Relaxed structures: CuAgLi2H4O4

In CuAgLi2H4O4, one Li atom in 4 (site 2 of 2) was replaced by Mg or Co. All runs used one cell of 24 atoms, in which the atoms and the lattice relaxed.

CuAgLi2H4O4 (P2), relaxed in rev-vdW-DF2 (VASP):
{"group": "P2", "cell": {"a": 5.187, "b": 3.035, "c": 8.37, "beta": 91.57}, "sites": [["Ag", "1b", 0, 0.4896, 0.5], ["Cu", "1c", 0.5, 0.5128, 0], ["H", "2e", 0.2491, 0.5062, 0.2202], ["H", "2e", 0.3085, 0.4905, 0.7357], ["Li", "1a", 0, 0.0116, 0], ["Li", "1d", 0.5, 0.9897, 0.5], ["O", "2e", 0.1941, 0.5119, 0.1073], ["O", "2e", 0.3526, 0.4895, 0.6227]]}

Mg substituting for Li (site 2 of 2) in CuAgLi2H4O4 (P2), 1 in 4, relaxed in rev-vdW-DF2 (VASP):
24
Lattice="0.1925 5.2557 3.0318 -0.1925 -5.2557 3.0318 8.5761 0.2844 0" pbc="T T T"
Li 0.028 -0.001 0.042
O 3.122 -1.771 1.474
H 2.182 -1.497 1.511
H 6.704 -0.892 1.501
Ag 4.281 0.137 1.464
H 6.385 1.765 1.452
O 5.446 2.042 1.473
Cu -0.096 -2.628 1.557
O 7.661 -0.683 1.552
O 0.917 0.968 1.567
H 1.873 1.178 1.607
Cu 0.096 2.628 1.561
Mg 4.192 -2.486 2.99
Li 4.384 2.77 2.989
Li 8.548 0.286 3.073
O 3.13 -1.757 4.505
H 2.191 -1.48 4.483
Ag 4.296 0.147 4.496
H 1.872 1.176 4.533
H 6.394 1.782 4.542
O 5.454 2.056 4.506
H 6.703 -0.894 4.638
O 7.66 -0.684 4.599
O 0.915 0.968 4.583
